Relaxed structures: CuGaSe2

In CuGaSe2, one Ga atom in 8 was replaced by Zn, Ge or Sn. All runs used one cell of 32 atoms, in which the atoms and the lattice relaxed.

Zn substituting for Ga in CuGaSe2 (I-42d), 1 in 8, relaxed in PBE (VASP):
{"group": "I-4", "cell": {"a": 7.998, "c": 22.648}, "sites": [["Cu", "4e", 0, 0, 0.2484], ["Cu", "4f", 0, 0.5, 0.5014], ["Cu", "8g", 0.2477, 0.7484, 0.625], ["Ga", "2b", 0, 0, 0.5], ["Ga", "2c", 0, 0.5, 0.25], ["Ga", "2d", 0, 0.5, 0.75], ["Ga", "8g", 0.2463, 0.7479, 0.876], ["Se", "8g", 0.0027, 0.7552, 0.6884], ["Se", "8g", 0.0029, 0.7521, 0.1867], ["Se", "8g", 0.0033, 0.2537, 0.4375], ["Se", "8g", 0.0038, 0.2532, 0.9372], ["Zn", "2a", 0, 0, 0]]}

Ge substituting for Ga in CuGaSe2 (I-42d), 1 in 8, relaxed in PBE (VASP):
{"group": "I-4", "cell": {"a": 8.054, "c": 22.638}, "sites": [["Cu", "4e", 0, 0, 0.2481], ["Cu", "4f", 0, 0.5, 0.0009], ["Cu", "8g", 0.2495, 0.2502, 0.8747], ["Ga", "2b", 0, 0, 0.5], ["Ga", "2c", 0, 0.5, 0.25], ["Ga", "2d", 0, 0.5, 0.75], ["Ga", "8g", 0.2453, 0.2483, 0.6262], ["Ge", "2a", 0, 0, 0], ["Se", "8g", 0.0013, 0.7515, 0.1868], ["Se", "8g", 0.0018, 0.2638, 0.9352], ["Se", "8g", 0.0027, 0.2517, 0.4372], ["Se", "8g", 0.0052, 0.7553, 0.6892]]}

Sn substituting for Ga in CuGaSe2 (I-42d), 1 in 8, relaxed in PBE (VASP):
{"group": "I-4", "cell": {"a": 8.077, "c": 22.799}, "sites": [["Cu", "4e", 0, 0, 0.2456], ["Cu", "4f", 0, 0.5, 0.0022], ["Cu", "8g", 0.2466, 0.2474, 0.3733], ["Ga", "2b", 0, 0, 0.5], ["Ga", "2c", 0, 0.5, 0.25], ["Ga", "2d", 0, 0.5, 0.75], ["Ga", "8g", 0.2423, 0.246, 0.6275], ["Se", "8g", 0.001, 0.7496, 0.1863], ["Se", "8g", 0.0018, 0.2759, 0.9312], ["Se", "8g", 0.0024, 0.2512, 0.437], ["Se", "8g", 0.0053, 0.7583, 0.6911], ["Sn", "2a", 0, 0, 0]]}
